Relaxed structures: CaTi2O4

In CaTi2O4, one Ti atom in 12 was replaced by Mn or Zr. All runs used one cell of 42 atoms, in which the atoms and the lattice relaxed.

CaTi2O4 (Cmcm), relaxed in r2SCAN+rVV10:
{"group": "Cmcm", "cell": {"a": 3.062, "b": 9.683, "c": 10.008}, "sites": [["Ca", "4c", 0, 0.1207, 0.25], ["O", "4a", 0, 0, 0], ["O", "4c", 0, 0.4389, 0.25], ["O", "8f", 0, 0.2671, 0.6069], ["Ti", "8f", 0, 0.3763, 0.0641]]}

Mn substituting for Ti in CaTi2O4 (Cmcm), 1 in 12, spin-polarized, relaxed in r2SCAN:
42
Lattice="4.6176 4.8819 -0.0181 -4.6176 4.8819 -0.0181 0 -0.0374 10.0533" pbc="T T T"
Ti -0.032 3.646 0.641
Ti 3.11 3.646 0.641
Mn -3.078 3.657 0.712
O -0.051 7.077 1.04
O -1.488 2.195 1.058
O 1.539 2.258 1.054
Ca 0.004 1.158 2.513
O 0.003 4.272 2.485
O 3.075 4.272 2.485
Ca -1.543 6.04 2.495
Ca 1.539 6.061 2.488
O -3.078 4.351 2.635
O 0 7.15 3.937
O -1.539 2.269 3.955
O 1.539 2.259 3.961
Ti 0.008 3.636 4.378
Ti 3.071 3.636 4.378
Ti -3.078 3.687 4.382
O -1.518 4.867 5.041
O 1.539 4.857 5.024
O 4.596 4.867 5.041
Ti -3.078 6.059 5.65
Ti 0.017 6.104 5.656
Ti 3.062 6.104 5.656
O -0.007 2.586 6.089
O -1.532 7.468 6.07
O 1.539 7.474 6.075
Ca 1.539 3.672 7.519
O 0.015 5.44 7.52
O 3.064 5.44 7.52
O -3.078 5.455 7.498
Ca 0.003 8.588 7.544
Ca -1.542 3.706 7.562
O 1.539 7.416 8.889
O -0.012 2.572 8.971
O -1.528 7.454 8.953
Ti -3.078 6.121 9.355
Ti 0.067 6.088 9.368
Ti 3.011 6.088 9.368
O -1.498 4.856 9.92
O 4.576 4.856 9.92
O 1.539 4.789 9.987

Mn substituting for Ti in CaTi2O4 (Cmcm), 1 in 12, spin-polarized, relaxed in PBEsol:
42
Lattice="4.5428 4.8581 -0.0058 -4.5428 4.8581 -0.0058 0 -0.0119 10.0258" pbc="T T T"
Ti 0.004 3.624 0.639
Ti 3.025 3.624 0.639
Mn -3.029 3.646 0.724
O -1.434 2.214 1.066
O 1.514 2.239 1.072
O -0.081 7.072 1.061
Ca 0.003 1.148 2.516
O 0.01 4.243 2.492
O 3.019 4.243 2.492
Ca -1.518 6.006 2.51
Ca 1.514 6.037 2.466
O -3.029 4.318 2.623
O -1.521 2.261 3.938
O 1.514 2.262 3.945
O 0.006 7.119 3.933
Ti -3.029 3.642 4.359
Ti 0.006 3.65 4.359
Ti 3.022 3.65 4.359
O 1.514 4.849 5.018
O -1.51 4.853 5.026
O 4.539 4.853 5.026
Ti -3.029 6.064 5.659
Ti 0.004 6.067 5.658
Ti 3.024 6.067 5.658
O -0.003 2.59 6.082
O -1.512 7.448 6.076
O 1.514 7.441 6.089
Ca -1.516 3.699 7.541
Ca 1.514 3.69 7.495
O -3.029 5.465 7.506
O 0.003 5.458 7.507
O 3.025 5.458 7.507
Ca 0.002 8.557 7.535
O 0.019 2.579 8.936
O -1.534 7.437 8.93
O 1.514 7.424 8.893
Ti -3.029 6.049 9.358
Ti 0.047 6.088 9.359
Ti 2.981 6.088 9.359
O 1.514 4.84 10.014
O -1.474 4.857 9.957
O 4.502 4.857 9.957

Mn substituting for Ti in CaTi2O4 (Cmcm), 1 in 12, spin-polarized, relaxed in r2SCAN+rVV10:
42
Lattice="4.6032 4.8665 -0.0172 -4.6032 4.8665 -0.0172 0 -0.0355 10.027" pbc="T T T"
Ti -0.031 3.636 0.639
Ti 3.1 3.636 0.639
Mn -3.069 3.642 0.714
O -0.053 7.055 1.043
O -1.481 2.189 1.06
O 1.534 2.254 1.055
Ca 0.005 1.156 2.509
O 0.003 4.258 2.482
O 3.066 4.258 2.482
Ca -1.539 6.022 2.491
Ca 1.534 6.04 2.482
O -3.069 4.338 2.628
O -1.536 2.261 3.942
O 1.534 2.255 3.948
O 0.002 7.128 3.925
Ti 0.006 3.631 4.368
Ti 3.062 3.631 4.368
Ti -3.069 3.67 4.371
O 1.534 4.844 5.009
O -1.517 4.855 5.025
O 4.586 4.855 5.025
Ti -3.069 6.046 5.637
Ti 0.015 6.077 5.641
Ti 3.053 6.077 5.641
O -0.007 2.579 6.077
O -1.528 7.446 6.06
O 1.534 7.449 6.065
Ca -1.538 3.693 7.542
Ca 1.534 3.663 7.502
O -3.069 5.44 7.481
O 0.013 5.426 7.499
O 3.056 5.426 7.499
Ca 0.004 8.56 7.525
O -0.009 2.566 8.944
O -1.525 7.432 8.927
O 1.534 7.398 8.866
Ti -3.069 6.099 9.333
Ti 0.065 6.071 9.345
Ti 3.004 6.071 9.345
O -1.496 4.842 9.896
O 4.565 4.842 9.896
O 1.534 4.776 9.96

Zr substituting for Ti in CaTi2O4 (Cmcm), 1 in 12, relaxed in r2SCAN:
42
Lattice="4.632 4.8814 0.0042 -4.632 4.8814 0.0042 0 0.0088 10.0824" pbc="T T T"
Ti 0.02 3.691 0.633
Ti 3.069 3.691 0.633
Zr -3.088 3.626 0.702
O -1.527 2.22 1.09
O 1.544 2.285 1.062
O -0.017 7.101 1.094
O -0.028 4.279 2.516
O 3.116 4.279 2.516
Ca -0.004 1.235 2.555
O -3.088 4.373 2.611
Ca 1.544 5.966 2.603
Ca -1.54 6.116 2.559
O -1.559 2.287 3.98
O 1.544 2.297 3.984
O 0.015 7.169 3.984
Ti -0.013 3.689 4.414
Ti 3.101 3.689 4.414
Ti -3.088 3.674 4.453
O 1.544 4.892 5.024
O -4.624 4.891 5.062
O -1.552 4.891 5.062
Ti -3.088 6.096 5.694
Ti -0.005 6.081 5.683
Ti 3.093 6.081 5.683
O -0.002 2.611 6.114
O -1.542 7.493 6.118
O 1.544 7.479 6.132
Ca -1.545 3.701 7.543
Ca 1.544 3.725 7.538
Ca 0.001 8.582 7.548
O -3.088 5.495 7.565
O -0.012 5.468 7.556
O 3.1 5.468 7.556
O -0.004 2.633 8.998
O 1.544 7.446 8.976
O -1.54 7.515 9.002
Ti -0.025 6.063 9.413
Ti 3.113 6.063 9.413
Ti -3.088 6.172 9.396
O 0 0.023 10.045
O -1.544 4.905 10.049
O 1.544 4.895 10.059

Zr substituting for Ti in CaTi2O4 (Cmcm), 1 in 12, relaxed in PBEsol:
42
Lattice="4.5602 4.8794 0.0048 -4.5602 4.8794 0.0048 0 0.01 10.0659" pbc="T T T"
Ti 0.037 3.668 0.644
Ti 3.003 3.668 0.644
Zr -3.04 3.635 0.7
O -1.491 2.219 1.093
O 1.52 2.267 1.079
O -0.029 7.099 1.098
O -0.019 4.262 2.515
O 3.06 4.262 2.515
Ca -0.007 1.214 2.558
O -3.04 4.361 2.608
Ca 1.52 5.967 2.592
Ca -1.513 6.093 2.563
O -1.534 2.289 3.966
O 1.52 2.291 3.972
O 0.014 7.168 3.971
Ti -3.04 3.671 4.44
Ti -0.006 3.681 4.394
Ti 3.046 3.681 4.394
O 1.52 4.89 5.023
O 0.002 0.008 5.052
O -1.522 4.887 5.057
Ti -3.04 6.097 5.694
Ti 0 6.091 5.683
Ti 3.04 6.091 5.683
O -0.002 2.611 6.109
O -1.518 7.49 6.114
O 1.52 7.48 6.131
Ca -1.519 3.72 7.526
Ca 1.52 3.725 7.528
O -0.007 5.482 7.542
O 3.047 5.482 7.542
Ca -0.001 8.599 7.531
O -3.04 5.503 7.553
O 1.52 7.46 8.948
O -0.007 2.629 8.974
O -1.513 7.508 8.979
Ti -0.015 6.081 9.385
Ti 3.056 6.081 9.385
Ti -3.04 6.154 9.382
O -1.494 4.907 10.036
O 1.52 4.898 10.042
O 4.535 4.907 10.036

Zr substituting for Ti in CaTi2O4 (Cmcm), 1 in 12, relaxed in r2SCAN+rVV10:
42
Lattice="4.6169 4.8709 0.0045 -4.6169 4.8709 0.0045 0 0.0093 10.0594" pbc="T T T"
Ti 0.019 3.681 0.632
Ti 3.059 3.681 0.632
Zr -3.078 3.619 0.703
O -1.519 2.213 1.091
O 1.539 2.278 1.065
O -0.02 7.084 1.095
O -0.029 4.268 2.511
O 3.107 4.268 2.511
Ca -0.004 1.23 2.553
O -3.078 4.364 2.606
Ca 1.539 5.953 2.593
Ca -1.535 6.1 2.557
O -1.556 2.282 3.967
O 1.539 2.293 3.972
O 0.017 7.153 3.972
Ti -3.078 3.663 4.442
Ti -0.012 3.68 4.402
Ti 3.09 3.68 4.402
O -4.608 4.881 5.049
O -1.548 4.881 5.049
O 1.539 4.881 5.013
Ti -3.078 6.085 5.684
Ti -0.005 6.069 5.671
Ti 3.083 6.069 5.671
O -0.002 2.606 6.104
O -1.537 7.477 6.108
O 1.539 7.462 6.123
Ca -1.54 3.696 7.526
Ca 1.539 3.719 7.521
O -3.078 5.485 7.548
O -0.012 5.458 7.538
O 3.09 5.458 7.538
Ca 0.001 8.567 7.53
O -0.005 2.628 8.973
O 1.539 7.432 8.952
O -1.534 7.499 8.978
Ti -0.024 6.054 9.39
Ti 3.102 6.054 9.39
Ti -3.078 6.158 9.375
O -0.001 0.024 10.02
O -1.538 4.895 10.024
O 1.539 4.884 10.036
